Relaxed structures: C32H22O2

Hydrostatic pressure was applied to C32H22O2. The atoms and the lattice relaxed at each pressure.

C32H22O2 (P21/c), relaxed in HSE06+D3 (VASP):
{"group": "P2_1/c", "cell": {"a": 5.664, "b": 7.559, "c": 25.331, "beta": 95.72}, "sites": [["C", "4e", 0.1024, 0.5452, 0.4309], ["C", "4e", 0.108, 0.0452, 0.1748], ["C", "4e", 0.1085, 0.5314, 0.7715], ["C", "4e", 0.1131, 0.0339, 0.8391], ["C", "4e", 0.1177, 0.1231, 0.0819], ["C", "4e", 0.211, 0.529, 0.8234], ["C", "4e", 0.2166, 0.0336, 0.891], ["C", "4e", 0.2182, 0.0467, 0.2302], ["C", "4e", 0.2206, 0.1233, 0.1339], ["C", "4e", 0.2447, 0.6114, 0.0323], ["C", "4e", 0.2503, 0.6334, 0.0878], ["C", "4e", 0.4306, 0.0524, 0.3364], ["C", "4e", 0.4391, 0.1265, 0.2438], ["C", "4e", 0.4518, 0.5286, 0.0234], ["C", "4e", 0.457, 0.6288, 0.2046], ["C", "4e", 0.4603, 0.5632, 0.1098], ["H", "4e", 0.0613, 0.0964, 0.7364], ["H", "4e", 0.1062, 0.6499, 0.0023], ["H", "4e", 0.1159, 0.695, 0.1089], ["H", "4e", 0.1193, 0.5908, 0.8541], ["H", "4e", 0.1841, 0.5457, 0.4714], ["H", "4e", 0.2083, 0.0972, 0.8093], ["H", "4e", 0.2116, 0.1851, 0.0516], ["H", "4e", 0.287, 0.6932, 0.1961], ["H", "4e", 0.388, 0.0956, 0.9003], ["H", "4e", 0.3919, 0.1855, 0.1421], ["H", "4e", 0.466, 0.6898, 0.2859], ["O", "4e", 0.4162, 0.5017, 0.9296]]}

C32H22O2 (P21/c), relaxed in r2SCAN+D3(BJ) (our DFT code):
{"group": "P2_1/c", "cell": {"a": 5.622, "b": 7.386, "c": 25.352, "beta": 95.46}, "sites": [["C", "4e", 0.1014, 0.5463, 0.4305], ["C", "4e", 0.1063, 0.5324, 0.7719], ["C", "4e", 0.1085, 0.0458, 0.1752], ["C", "4e", 0.1153, 0.034, 0.8386], ["C", "4e", 0.1212, 0.1251, 0.0823], ["C", "4e", 0.209, 0.5304, 0.8238], ["C", "4e", 0.2186, 0.0333, 0.8906], ["C", "4e", 0.2187, 0.0468, 0.2305], ["C", "4e", 0.224, 0.1249, 0.1343], ["C", "4e", 0.2414, 0.6136, 0.0326], ["C", "4e", 0.2464, 0.6345, 0.088], ["C", "4e", 0.432, 0.0514, 0.3367], ["C", "4e", 0.4426, 0.1273, 0.244], ["C", "4e", 0.4511, 0.5288, 0.0234], ["C", "4e", 0.4529, 0.629, 0.2045], ["C", "4e", 0.4585, 0.5623, 0.1099], ["H", "4e", 0.0654, 0.0977, 0.7359], ["H", "4e", 0.1022, 0.6532, 0.0028], ["H", "4e", 0.1109, 0.697, 0.1092], ["H", "4e", 0.1161, 0.5928, 0.8546], ["H", "4e", 0.1829, 0.5469, 0.471], ["H", "4e", 0.2122, 0.0981, 0.8088], ["H", "4e", 0.217, 0.1877, 0.0519], ["H", "4e", 0.281, 0.6936, 0.1959], ["H", "4e", 0.3917, 0.0957, 0.8999], ["H", "4e", 0.3971, 0.1875, 0.1425], ["H", "4e", 0.4612, 0.6916, 0.2858], ["O", "4e", 0.4155, 0.5033, 0.9297]]}

C32H22O2 (P21/c), at 2 GPa, relaxed in HSE06+D3 (VASP):
{"group": "P2_1/c", "cell": {"a": 5.436, "b": 7.002, "c": 25.406, "beta": 100.34}, "sites": [["C", "4e", 0.0858, 0.5664, 0.7648], ["C", "4e", 0.0913, 0.0122, 0.1687], ["C", "4e", 0.1041, 0.1046, 0.0772], ["C", "4e", 0.1329, 0.5302, 0.44], ["C", "4e", 0.1469, 0.063, 0.8494], ["C", "4e", 0.1918, 0.5625, 0.8185], ["C", "4e", 0.2085, 0.0083, 0.2256], ["C", "4e", 0.214, 0.0953, 0.1306], ["C", "4e", 0.2313, 0.608, 0.0301], ["C", "4e", 0.2344, 0.6126, 0.0856], ["C", "4e", 0.2569, 0.0543, 0.903], ["C", "4e", 0.4293, 0.0153, 0.3351], ["C", "4e", 0.4442, 0.5859, 0.204], ["C", "4e", 0.4478, 0.0832, 0.2428], ["C", "4e", 0.45, 0.5235, 0.0231], ["C", "4e", 0.4569, 0.5345, 0.1097], ["H", "4e", 0.0863, 0.6572, 0.9987], ["H", "4e", 0.0893, 0.6187, 0.8479], ["H", "4e", 0.0909, 0.6702, 0.1052], ["H", "4e", 0.0983, 0.1279, 0.7462], ["H", "4e", 0.2067, 0.1714, 0.0493], ["H", "4e", 0.2212, 0.5386, 0.4816], ["H", "4e", 0.2503, 0.1295, 0.8218], ["H", "4e", 0.2602, 0.647, 0.1923], ["H", "4e", 0.3984, 0.1551, 0.1424], ["H", "4e", 0.4417, 0.1133, 0.9157], ["H", "4e", 0.4466, 0.6437, 0.2853], ["O", "4e", 0.4111, 0.5223, 0.9284]]}

C32H22O2 (P21/c), at 2 GPa, relaxed in rVV10 (our DFT code):
{"group": "P2_1/c", "cell": {"a": 5.427, "b": 6.919, "c": 25.552, "beta": 100.46}, "sites": [["C", "4e", 0.0808, 0.5671, 0.7638], ["C", "4e", 0.0898, 0.0118, 0.1676], ["C", "4e", 0.1051, 0.106, 0.076], ["C", "4e", 0.1346, 0.5309, 0.4415], ["C", "4e", 0.1518, 0.0634, 0.8509], ["C", "4e", 0.1867, 0.5634, 0.8178], ["C", "4e", 0.2068, 0.0076, 0.2246], ["C", "4e", 0.2153, 0.0959, 0.1296], ["C", "4e", 0.229, 0.6085, 0.0305], ["C", "4e", 0.2323, 0.6121, 0.0859], ["C", "4e", 0.2615, 0.0543, 0.9047], ["C", "4e", 0.4279, 0.014, 0.3347], ["C", "4e", 0.4424, 0.5844, 0.2044], ["C", "4e", 0.4496, 0.0821, 0.2422], ["C", "4e", 0.4502, 0.5235, 0.0231], ["C", "4e", 0.4576, 0.533, 0.1102], ["H", "4e", 0.0818, 0.6191, 0.847], ["H", "4e", 0.0822, 0.6585, 0.9992], ["H", "4e", 0.0872, 0.6692, 0.1056], ["H", "4e", 0.1058, 0.1278, 0.7475], ["H", "4e", 0.2094, 0.1736, 0.0482], ["H", "4e", 0.2231, 0.5398, 0.4832], ["H", "4e", 0.256, 0.6447, 0.1924], ["H", "4e", 0.2571, 0.13, 0.8233], ["H", "4e", 0.4015, 0.1561, 0.1416], ["H", "4e", 0.4424, 0.6419, 0.2858], ["H", "4e", 0.4484, 0.1132, 0.9177], ["O", "4e", 0.4067, 0.524, 0.9281]]}

C32H22O2 (P21/c), at 2 GPa, relaxed in r2SCAN+D3(BJ) (our DFT code):
{"group": "P2_1/c", "cell": {"a": 5.415, "b": 6.888, "c": 25.41, "beta": 100.21}, "sites": [["C", "4e", 0.0847, 0.5679, 0.765], ["C", "4e", 0.0933, 0.0107, 0.1688], ["C", "4e", 0.1083, 0.1045, 0.0772], ["C", "4e", 0.1303, 0.5295, 0.4401], ["C", "4e", 0.1472, 0.0642, 0.8494], ["C", "4e", 0.1905, 0.5642, 0.8187], ["C", "4e", 0.2098, 0.007, 0.2257], ["C", "4e", 0.2181, 0.0943, 0.1306], ["C", "4e", 0.2292, 0.6093, 0.0303], ["C", "4e", 0.2319, 0.6128, 0.0857], ["C", "4e", 0.2565, 0.0554, 0.903], ["C", "4e", 0.4302, 0.0136, 0.3353], ["C", "4e", 0.4411, 0.5841, 0.2039], ["C", "4e", 0.4496, 0.5237, 0.023], ["C", "4e", 0.451, 0.082, 0.2429], ["C", "4e", 0.4557, 0.5327, 0.1098], ["H", "4e", 0.0841, 0.6596, 0.999], ["H", "4e", 0.0868, 0.6201, 0.8481], ["H", "4e", 0.0881, 0.6708, 0.1055], ["H", "4e", 0.1007, 0.1288, 0.7461], ["H", "4e", 0.2121, 0.172, 0.0494], ["H", "4e", 0.2184, 0.5384, 0.4816], ["H", "4e", 0.252, 0.1307, 0.8218], ["H", "4e", 0.256, 0.645, 0.1921], ["H", "4e", 0.4034, 0.1542, 0.1424], ["H", "4e", 0.4422, 0.1144, 0.9158], ["H", "4e", 0.4423, 0.6426, 0.2852], ["O", "4e", 0.4104, 0.5238, 0.9285]]}
